Cubic CaZnCr4S8 from first principles

This crystal was derived from ZnCr2S4 (Fd-3m) by replacing 50% of the Zn by Ca in an ordered pattern.

How was it computed?
We optimised the atoms and lattice with plane-wave PBE in VASP, keeping the symmetry. We then ran PBEsol (Quantum ESPRESSO) on the result. For comparison we relaxed it with the machine-learned potential PET-OMat-S.

Computing times, on virtual CPUs of a shared server
Method | k-points | One run
PBE (VASP) | 4×4×4 | not given
PBEsol (Quantum ESPRESSO) | 4×4×4 | 4.2 min on 6 CPUs
PET-OMat-S | n/a | under 1 s on 1 CPU
One run is the wall time to compute the 14-atom cell from scratch, at fixed geometry with those k-points, plus any analysis of its bands, orbitals and charges, which differs between methods.

The formation energy's elemental references include the S8 molecule. Bulk CaZnCr4S8 was computed with parallel spins. At its relaxed geometry under PBE, one antiparallel start ends about 45 meV per magnetic atom higher, and no other order was tried.

Where are the atoms?
The crystal is cubic (F-43m). Its primitive cell in fractional coordinates:
a, b, c = 7.289, 7.289, 7.289 Å; α, β, γ = 60°, 60°, 60°
S 0.8555 0.8555 0.4336
S 0.8555 0.8555 0.8555
S 0.8421 0.386 0.386
S 0.386 0.386 0.8421
S 0.386 0.386 0.386
S 0.4336 0.8555 0.8555
S 0.8555 0.4336 0.8555
S 0.386 0.8421 0.386
Cr 0.6255 0.6255 0.6255
Cr 0.6255 0.6255 0.1235
Cr 0.6255 0.1235 0.6255
Cr 0.1235 0.6255 0.6255
Ca 0 0 0
Zn 0.25 0.25 0.25

What does the calculation predict?
Method | Band gap (eV) | Formation energy (eV/atom) | Spin moment per atom (μB) | Volume per atom (Å³)
PBE | 1.00 | −0.867 | 0.86 | 19.56
PET-OMat-S | n/a | −0.878 | n/a | 19.56
PBEsol | 0.86 | n/a | 0.86 | n/a

In PBE the valence edge is mainly Cr d and S p; the conduction edge is mainly Cr d and Zn s.

What is known of its stability?
At 0 K, PET-OMat-S finds no imaginary vibration at the zone centre. Its PBE energy of mixing from ZnCr2S4 and CaCr2S4 in the Fd-3m structure is +18 meV/atom.